Relaxed structures: Hf4Se4Te3S

In a sheet of Hf4Se4Te3S, a fraction x of the Hf atoms was replaced by Zr. Every composition used one cell of 12 atoms with 4 of these sites, and the atoms and the in-plane lattice relaxed.

A sheet of Hf4Se4Te3S, relaxed in PBEsol (VASP):
12
Lattice="7.5017 0 0 -3.7509 6.4967 0 0 0 16.4327" pbc="T T F"
Te 1.875 1.089 6.503
Te 0.005 4.328 6.503
Te 3.746 4.328 6.503
S 5.626 1.083 7.007
Hf -0.04 2.142 8.369
Hf 3.791 2.142 8.369
Hf -1.875 5.414 8.393
Hf 1.875 5.46 8.369
Se 1.875 3.248 9.86
Se -1.875 3.269 9.907
Se -3.733 6.486 9.907
Se -0.018 6.486 9.907

A sheet of Hf3ZrSe4Te3S, relaxed in PBEsol (VASP):
12
Lattice="7.5088 0 0 -3.7544 6.5028 0 0 0 16.4329" pbc="T T F"
Te 1.877 1.098 6.507
Te 0.013 4.328 6.507
Te 3.742 4.328 6.507
S 5.632 1.084 7.012
Hf -0.043 2.143 8.38
Hf 3.797 2.143 8.38
Zr -1.877 5.419 8.415
Hf 1.877 5.469 8.38
Se 3.759 0.003 9.928
Se 7.504 0.003 9.928
Se 5.632 3.246 9.928
Se 1.877 3.251 9.865

A sheet of Hf2Zr2Se4Te3S, relaxed in PBEsol (VASP):
12
Lattice="7.5258 0.0052 0 -3.7584 6.5097 0 0 0 16.4361" pbc="T T F"
Te 1.897 1.1 6.502
Te 0.022 4.348 6.502
Te 3.757 4.339 6.509
S 5.626 1.078 7.011
Hf 3.811 2.146 8.383
Zr -0.032 2.152 8.382
Zr -1.885 5.421 8.416
Hf 1.885 5.482 8.383
Se 3.764 0.003 9.926
Se 1.899 3.266 9.873
Se 5.626 3.265 9.934
Se 3.762 6.495 9.934

A sheet of HfZr3Se4Te3S, relaxed in PBEsol (VASP):
12
Lattice="7.5355 0.0031 0 -3.765 6.5275 0 0 0 16.4392" pbc="T T F"
Te 1.899 1.097 6.504
Te 0.014 4.346 6.496
Te 3.769 4.338 6.504
S 5.632 1.102 7.01
Hf 3.819 2.149 8.387
Zr -0.037 2.156 8.386
Zr -1.89 5.445 8.416
Zr 1.884 5.485 8.386
Se 3.75 0.015 9.932
Se 1.9 3.257 9.882
Se 5.633 3.275 9.932
Se -3.75 6.519 9.94

A sheet of Zr4Se4Te3S, relaxed in PBEsol (VASP):
12
Lattice="7.5519 0 0 -3.776 6.5402 0 0 0 16.4423" pbc="T T F"
Te 1.888 1.098 6.499
Te 0.007 4.356 6.499
Te 3.769 4.356 6.499
S 5.664 1.09 7.009
Zr -0.041 2.156 8.39
Zr 3.817 2.156 8.39
Zr -1.888 5.45 8.416
Zr 1.888 5.498 8.39
Se -1.888 3.291 9.938
Se 1.888 3.27 9.891
Se -3.758 6.53 9.938
Se -0.018 6.53 9.938
